Relaxed structures: Ga7PAs2Sb4

In Ga7PAs2Sb4, one As atom in 4 (site 2 of 2) was replaced by S or Sn. All runs used one cell of 28 atoms, in which the atoms and the lattice relaxed.

Ga7PAs2Sb4 (Imm2), relaxed in r2SCAN (our DFT code):
{"group": "Imm2", "cell": {"a": 4.182, "b": 4.182, "c": 41.175}, "sites": [["As", "2b", 0, 0.5, 0.1716], ["As", "2b", 0, 0.5, 0.6054], ["Ga", "2a", 0, 0, 0.0108], ["Ga", "2a", 0, 0, 0.1384], ["Ga", "2a", 0, 0, 0.2813], ["Ga", "2a", 0, 0, 0.4344], ["Ga", "2a", 0, 0, 0.5725], ["Ga", "2a", 0, 0, 0.7048], ["Ga", "2a", 0, 0, 0.8578], ["P", "2b", 0, 0.5, 0.0417], ["Sb", "2b", 0, 0.5, 0.3196], ["Sb", "2b", 0, 0.5, 0.4725], ["Sb", "2b", 0, 0.5, 0.7431], ["Sb", "2b", 0, 0.5, 0.8961]]}

Ga7PAs2Sb4 (Imm2), relaxed in PBEsol (our DFT code):
{"group": "Imm2", "cell": {"a": 4.172, "b": 4.173, "c": 41.01}, "sites": [["As", "2b", 0, 0.5, 0.1715], ["As", "2b", 0, 0.5, 0.6053], ["Ga", "2a", 0, 0, 0.0109], ["Ga", "2a", 0, 0, 0.1383], ["Ga", "2a", 0, 0, 0.2813], ["Ga", "2a", 0, 0, 0.4345], ["Ga", "2a", 0, 0, 0.5724], ["Ga", "2a", 0, 0, 0.7047], ["Ga", "2a", 0, 0, 0.8579], ["P", "2b", 0, 0.5, 0.0417], ["Sb", "2b", 0, 0.5, 0.3196], ["Sb", "2b", 0, 0.5, 0.4726], ["Sb", "2b", 0, 0.5, 0.7431], ["Sb", "2b", 0, 0.5, 0.8962]]}

Ga7PAs2Sb4 (started in Imm2), relaxed in BEEF-vdW (VASP):
{"group": "C2", "cell": {"a": 6.026, "b": 41.999, "c": 4.262, "beta": 134.98}, "sites": [["As", "2b", 0, 0.1052, 0.5], ["As", "2b", 0, 0.6715, 0.5], ["Ga", "2a", 0, 0.0109, 0], ["Ga", "2a", 0, 0.1383, 0], ["Ga", "2a", 0, 0.2813, 0], ["Ga", "2a", 0, 0.4346, 0], ["Ga", "2a", 0, 0.5722, 0], ["Ga", "2a", 0, 0.7048, 0], ["Ga", "2a", 0, 0.8579, 0], ["P", "2b", 0, 0.5416, 0.5], ["Sb", "2b", 0, 0.2431, 0.5], ["Sb", "2b", 0, 0.3962, 0.5], ["Sb", "2b", 0, 0.8196, 0.5], ["Sb", "2b", 0, 0.9727, 0.5]]}

Ga7PAs2Sb4 (Imm2), relaxed in r2SCAN+SOC (our DFT code):
{"group": "Imm2", "cell": {"a": 4.181, "b": 4.182, "c": 41.183}, "sites": [["As", "2b", 0, 0.5, 0.1716], ["As", "2b", 0, 0.5, 0.6054], ["Ga", "2a", 0, 0, 0.0108], ["Ga", "2a", 0, 0, 0.1384], ["Ga", "2a", 0, 0, 0.2813], ["Ga", "2a", 0, 0, 0.4344], ["Ga", "2a", 0, 0, 0.5725], ["Ga", "2a", 0, 0, 0.7048], ["Ga", "2a", 0, 0, 0.8578], ["P", "2b", 0, 0.5, 0.0417], ["Sb", "2b", 0, 0.5, 0.3196], ["Sb", "2b", 0, 0.5, 0.4725], ["Sb", "2b", 0, 0.5, 0.7431], ["Sb", "2b", 0, 0.5, 0.8961]]}

Ga7PAs2Sb4 (Imm2), relaxed in HSE06 (our DFT code):
{"group": "Imm2", "cell": {"a": 4.184, "b": 4.184, "c": 41.338}, "sites": [["As", "2b", 0, 0.5, 0.1717], ["As", "2b", 0, 0.5, 0.6054], ["Ga", "2a", 0, 0, 0.0106], ["Ga", "2a", 0, 0, 0.1385], ["Ga", "2a", 0, 0, 0.2814], ["Ga", "2a", 0, 0, 0.4343], ["Ga", "2a", 0, 0, 0.5724], ["Ga", "2a", 0, 0, 0.705], ["Ga", "2a", 0, 0, 0.8578], ["P", "2b", 0, 0.5, 0.0416], ["Sb", "2b", 0, 0.5, 0.3196], ["Sb", "2b", 0, 0.5, 0.4724], ["Sb", "2b", 0, 0.5, 0.7432], ["Sb", "2b", 0, 0.5, 0.8961]]}

Ga7PAs2Sb4 (Imm2), relaxed in LDA (CP2K):
{"group": "Imm2", "cell": {"a": 4.141, "b": 4.141, "c": 40.676}, "sites": [["As", "2b", 0, 0.5, 0.1717], ["As", "2b", 0, 0.5, 0.6053], ["Ga", "2a", 0, 0, 0.0106], ["Ga", "2a", 0, 0, 0.1385], ["Ga", "2a", 0, 0, 0.2815], ["Ga", "2a", 0, 0, 0.4343], ["Ga", "2a", 0, 0, 0.5723], ["Ga", "2a", 0, 0, 0.7051], ["Ga", "2a", 0, 0, 0.8579], ["P", "2b", 0, 0.5, 0.0415], ["Sb", "2b", 0, 0.5, 0.3197], ["Sb", "2b", 0, 0.5, 0.4723], ["Sb", "2b", 0, 0.5, 0.7433], ["Sb", "2b", 0, 0.5, 0.8961]]}

S substituting for As (site 2 of 2) in Ga7PAs2Sb4 (Imm2), 1 in 4, relaxed in r2SCAN (our DFT code):
28
Lattice="4.2315 4.1988 0 4.2315 -4.1987 0 2.1157 2.0994 -20.2598" pbc="T T T"
Ga 6.327 -2.099 -19.753
Ga 6.367 2.099 -19.753
P 6.347 0 -18.489
P 6.347 4.199 -18.49
Ga 4.231 -0.022 -17.335
Ga 8.463 0.022 -17.335
S 4.231 2.099 -16.003
As 8.463 2.099 -15.993
Ga 6.339 -2.1 -14.707
Ga 6.355 2.1 -14.707
As 6.347 0 -13.386
As 6.347 4.199 -13.385
Ga 4.232 -0.017 -12.028
Ga 8.462 0.017 -12.028
Sb 4.231 2.099 -10.466
Sb 8.463 2.099 -10.439
Ga 2.124 2.097 -8.894
Ga 6.339 2.102 -8.894
Sb 2.116 0 -7.313
Sb 6.347 0 -7.321
Ga 4.236 -0.003 -5.754
Ga 8.459 0.003 -5.754
Sb 4.231 -2.099 -4.173
Sb 4.231 2.099 -4.178
Ga 2.117 2.089 -2.616
Ga 6.346 2.11 -2.616
Sb 6.347 0 -1.062
Sb 2.116 0 -1.025

S substituting for As (site 2 of 2) in Ga7PAs2Sb4 (Imm2), 1 in 4, relaxed in PBEsol (our DFT code):
28
Lattice="4.2149 4.1972 0 4.2148 -4.1971 0 2.1075 2.0986 -20.1537" pbc="T T T"
Ga 6.296 -2.098 -19.638
Ga 6.349 2.098 -19.638
P 6.322 0 -18.392
P 6.322 4.197 -18.393
Ga 4.215 -0.012 -17.235
Ga 8.43 0.013 -17.235
S 4.215 2.099 -15.928
As 8.43 2.099 -15.921
Ga 6.321 -2.099 -14.636
Ga 6.324 2.099 -14.636
As 6.322 0 -13.323
As 6.322 4.197 -13.321
Ga 4.216 -0.022 -11.97
Ga 8.428 0.023 -11.97
Sb 4.215 2.099 -10.424
Sb 8.43 2.099 -10.385
Ga 2.119 2.095 -8.848
Ga 6.31 2.102 -8.848
Sb 2.107 0 -7.275
Sb 6.322 0 -7.287
Ga 4.221 -0.004 -5.721
Ga 8.424 0.005 -5.721
Sb 4.215 2.099 -4.156
Sb 4.215 -2.099 -4.148
Ga 2.11 2.083 -2.595
Ga 6.32 2.114 -2.595
Sb 6.322 0 -1.059
Sb 2.107 0 -1.008

S substituting for As (site 2 of 2) in Ga7PAs2Sb4 (Imm2), 1 in 4, relaxed in BEEF-vdW (VASP):
28
Lattice="4.299 4.2816 0 4.2978 -4.2804 0 2.1495 2.1408 -20.778" pbc="T T T"
Ga 6.43 -2.138 -20.279
Ga 6.465 2.14 -20.279
P 6.448 0.001 -18.995
P 6.448 4.282 -18.998
Ga 4.297 -0.02 -17.802
Ga 8.598 0.022 -17.802
S 4.299 2.141 -16.423
As 8.597 2.142 -16.418
Ga 6.439 -2.139 -15.072
Ga 6.456 2.141 -15.072
As 6.448 0.001 -13.704
As 6.448 4.282 -13.704
Ga 4.299 -0.015 -12.307
Ga 8.596 0.016 -12.307
Sb 4.299 2.141 -10.714
Sb 8.597 2.142 -10.69
Ga 2.155 2.139 -9.1
Ga 6.442 2.143 -9.1
Sb 2.149 0 -7.493
Sb 6.448 0.001 -7.499
Ga 4.302 -0.001 -5.894
Ga 8.594 0.003 -5.894
Sb 4.298 -2.14 -4.284
Sb 4.299 2.141 -4.288
Ga 2.15 2.133 -2.689
Ga 6.447 2.149 -2.689
Sb 2.149 0 -1.071
Sb 6.448 0.001 -1.102

S substituting for As (site 2 of 2) in Ga7PAs2Sb4 (Imm2), 1 in 4, relaxed in r2SCAN+SOC (our DFT code):
28
Lattice="4.2319 4.1976 0 4.2318 -4.1975 0 2.1159 2.0988 -20.2572" pbc="T T T"
Ga 6.327 -2.098 -19.75
Ga 6.369 2.098 -19.75
P 6.348 0 -18.485
P 6.348 4.198 -18.486
Ga 4.232 -0.022 -17.331
Ga 8.464 0.022 -17.331
S 4.232 2.099 -16.001
As 8.464 2.099 -15.991
Ga 6.34 -2.099 -14.707
Ga 6.356 2.099 -14.707
As 6.348 0 -13.385
As 6.348 4.198 -13.384
Ga 4.233 -0.016 -12.028
Ga 8.463 0.016 -12.028
Sb 4.232 2.099 -10.464
Sb 8.464 2.099 -10.439
Ga 2.123 2.097 -8.894
Ga 6.341 2.101 -8.894
Sb 2.116 0 -7.312
Sb 6.348 0 -7.32
Ga 4.236 -0.002 -5.753
Ga 8.46 0.003 -5.753
Sb 4.232 -2.099 -4.172
Sb 4.232 2.099 -4.177
Ga 2.117 2.088 -2.615
Ga 6.347 2.11 -2.615
Sb 6.348 0 -1.062
Sb 2.116 0 -1.023

S substituting for As (site 2 of 2) in Ga7PAs2Sb4 (Imm2), 1 in 4, relaxed in LDA (CP2K):
28
Lattice="4.1882 4.1589 0 4.188 -4.1586 0 2.0941 2.0794 -19.9805" pbc="T T T"
Ga 6.255 -2.078 -19.482
Ga 6.309 2.078 -19.482
P 6.282 0 -18.238
P 6.282 4.159 -18.24
Ga 4.188 -0.012 -17.09
Ga 8.377 0.012 -17.09
S 4.188 2.079 -15.789
As 8.376 2.08 -15.775
Ga 2.097 2.078 -14.512
Ga 6.28 2.081 -14.512
As 6.282 0 -13.202
As 6.282 4.159 -13.197
Ga 4.191 -0.023 -11.858
Ga 8.374 0.023 -11.858
Sb 4.188 2.079 -10.326
Sb 8.376 2.08 -10.286
Ga 2.107 2.075 -8.77
Ga 6.27 2.084 -8.77
Sb 2.094 0 -7.208
Sb 6.282 0 -7.222
Ga 4.195 -0.005 -5.673
Ga 8.369 0.006 -5.673
Sb 4.188 -2.079 -4.113
Sb 4.188 2.079 -4.123
Ga 2.098 2.063 -2.58
Ga 6.279 2.096 -2.58
Sb 6.282 0 -1.056
Sb 2.094 0 -1.004

Sn substituting for As (site 2 of 2) in Ga7PAs2Sb4 (Imm2), 1 in 4, relaxed in r2SCAN (our DFT code):
28
Lattice="4.2066 4.171 0 4.2064 -4.1708 0 2.1033 2.0855 -20.9083" pbc="T T T"
Ga 2.136 2.085 -20.535
Ga 6.277 2.086 -20.535
P 6.31 0 -19.265
P 6.31 4.171 -19.264
Ga 4.207 -0.058 -17.973
Ga 8.413 0.058 -17.973
Sn 4.207 2.086 -16.454
As 8.413 2.086 -16.471
Ga 6.249 -2.085 -15.046
Ga 6.37 2.085 -15.046
As 6.31 0 -13.628
As 6.31 4.171 -13.629
Ga 4.206 0.038 -12.284
Ga 4.207 4.133 -12.284
Sb 8.413 2.086 -10.705
Sb 4.207 2.086 -10.639
Ga 6.29 -2.082 -9.115
Ga 6.329 2.083 -9.115
Sb 2.103 0 -7.524
Sb 6.31 0 -7.514
Ga 4.201 0.006 -5.95
Ga 4.212 4.165 -5.95
Sb 4.206 -2.085 -4.367
Sb 4.207 2.086 -4.358
Ga 6.307 -2.068 -2.786
Ga 6.313 2.069 -2.786
Sb 2.103 0 -1.244
Sb 6.31 0 -1.184

Sn substituting for As (site 2 of 2) in Ga7PAs2Sb4 (Imm2), 1 in 4, relaxed in PBEsol (our DFT code):
28
Lattice="4.1973 4.1581 0 4.1963 -4.1572 0 2.0986 2.0791 -20.8286" pbc="T T T"
Ga 2.136 2.078 -20.448
Ga 6.258 2.08 -20.448
P 6.295 0.001 -19.187
P 6.296 4.158 -19.186
Ga 4.197 -0.059 -17.908
Ga 8.393 0.061 -17.908
Sn 4.197 2.079 -16.398
As 8.394 2.08 -16.415
Ga 6.231 -2.078 -14.995
Ga 6.359 2.079 -14.995
As 6.295 0.001 -13.583
As 6.296 4.158 -13.584
Ga 4.196 0.044 -12.243
Ga 4.198 4.115 -12.243
Sb 8.394 2.08 -10.674
Sb 4.197 2.079 -10.594
Ga 6.27 -2.074 -9.083
Ga 6.32 2.075 -9.083
Sb 2.098 0 -7.496
Sb 6.295 0.001 -7.483
Ga 4.19 0.008 -5.926
Ga 4.205 4.15 -5.926
Sb 4.197 -2.078 -4.347
Sb 4.197 2.079 -4.334
Ga 6.291 -2.057 -2.77
Ga 6.3 2.058 -2.77
Sb 2.098 0 -1.237
Sb 6.295 0.001 -1.165

Sn substituting for As (site 2 of 2) in Ga7PAs2Sb4 (Imm2), 1 in 4, relaxed in BEEF-vdW (VASP):
28
Lattice="4.295 4.2496 0 4.2954 -4.25 0 2.1475 2.1248 -21.3399" pbc="T T T"
Ga 2.18 2.13 -20.962
Ga 6.411 2.119 -20.962
P 6.443 0 -19.666
P 6.443 4.249 -19.674
Ga 4.292 -0.059 -18.363
Ga 8.594 0.059 -18.363
Sn 4.295 2.125 -16.796
As 8.59 2.124 -16.819
Ga 6.379 -2.122 -15.362
Ga 6.507 2.122 -15.362
As 6.443 0 -13.906
As 6.443 4.249 -13.911
Ga 4.292 0.038 -12.532
Ga 4.298 4.211 -12.532
Sb 4.295 2.125 -10.853
Sb 8.59 2.124 -10.918
Ga 6.425 -2.121 -9.301
Ga 6.461 2.121 -9.301
Sb 2.148 0 -7.673
Sb 6.443 0 -7.663
Ga 4.29 0.003 -6.07
Ga 4.3 4.246 -6.07
Sb 4.295 -2.125 -4.447
Sb 4.295 2.125 -4.444
Ga 6.444 -2.108 -2.84
Ga 6.442 2.107 -2.84
Sb 2.148 0 -1.264
Sb 6.443 0 -1.204

Sn substituting for As (site 2 of 2) in Ga7PAs2Sb4 (Imm2), 1 in 4, relaxed in r2SCAN+SOC (our DFT code):
28
Lattice="4.2037 4.17 0 4.204 -4.1703 0 2.1019 2.085 -20.9182" pbc="T T T"
Ga 2.135 2.084 -20.545
Ga 6.272 2.086 -20.545
P 6.306 0 -19.275
P 6.306 4.17 -19.273
Ga 4.204 -0.059 -17.983
Ga 8.407 0.058 -17.983
Sn 4.204 2.085 -16.464
As 8.408 2.085 -16.479
Ga 6.246 -2.085 -15.052
Ga 6.366 2.085 -15.052
As 6.306 0 -13.635
As 6.306 4.17 -13.636
Ga 4.203 0.038 -12.288
Ga 4.205 4.132 -12.288
Sb 8.408 2.085 -10.711
Sb 4.204 2.085 -10.644
Ga 6.286 -2.082 -9.119
Ga 6.326 2.082 -9.119
Sb 2.102 0 -7.528
Sb 6.306 0 -7.518
Ga 4.198 0.006 -5.952
Ga 4.21 4.164 -5.952
Sb 4.204 -2.085 -4.37
Sb 4.204 2.085 -4.359
Ga 6.303 -2.068 -2.787
Ga 6.309 2.068 -2.787
Sb 2.102 0 -1.245
Sb 6.306 0 -1.184

Sn substituting for As (site 2 of 2) in Ga7PAs2Sb4 (Imm2), 1 in 4, relaxed in HSE06 (our DFT code):
28
Lattice="4.2083 4.1961 0 4.2093 -4.1972 0 2.1041 2.0981 -20.8698" pbc="T T T"
Ga 2.136 2.097 -20.479
Ga 6.281 2.098 -20.479
P 6.313 -0.001 -19.221
P 6.313 4.196 -19.219
Ga 4.209 -0.057 -17.918
Ga 8.417 0.055 -17.918
As 8.417 2.097 -16.464
Sn 4.209 2.098 -16.449
Ga 6.246 -2.099 -15.034
Ga 6.38 2.097 -15.034
As 6.313 -0.001 -13.618
As 6.313 4.196 -13.62
Ga 4.208 0.036 -12.268
Ga 4.209 4.16 -12.268
Sb 8.417 2.097 -10.696
Sb 4.209 2.098 -10.632
Ga 6.294 -2.096 -9.099
Ga 6.332 2.095 -9.099
Sb 2.104 0 -7.514
Sb 6.313 -0.001 -7.505
Ga 4.203 0.006 -5.933
Ga 4.214 4.19 -5.933
Sb 4.209 -2.099 -4.359
Sb 4.209 2.098 -4.348
Ga 6.31 -2.083 -2.769
Ga 6.316 2.081 -2.769
Sb 2.104 0 -1.23
Sb 6.313 -0.001 -1.174

Sn substituting for As (site 2 of 2) in Ga7PAs2Sb4 (Imm2), 1 in 4, relaxed in LDA (CP2K):
28
Lattice="4.1628 4.1239 0 4.1629 -4.124 0 2.0814 2.0619 -20.6423" pbc="T T T"
Ga 2.117 2.06 -20.268
Ga 6.208 2.063 -20.268
P 6.244 0 -19.013
P 6.244 4.124 -19.011
Ga 4.163 -0.051 -17.739
Ga 8.325 0.051 -17.739
Sn 4.163 2.062 -16.255
As 8.326 2.062 -16.268
Ga 6.192 -2.061 -14.87
Ga 6.297 2.061 -14.87
As 6.244 0 -13.464
As 6.244 4.124 -13.467
Ga 4.161 0.039 -12.131
Ga 4.165 4.085 -12.131
Sb 8.326 2.062 -10.573
Sb 4.163 2.062 -10.501
Ga 6.222 -2.055 -9.001
Ga 6.266 2.055 -9.001
Sb 2.081 0 -7.43
Sb 6.244 0 -7.412
Ga 4.153 0.008 -5.873
Ga 4.172 4.115 -5.873
Sb 4.163 -2.062 -4.309
Sb 4.163 2.062 -4.294
Ga 6.239 -2.041 -2.747
Ga 6.249 2.04 -2.747
Sb 2.081 0 -1.225
Sb 6.244 0 -1.156
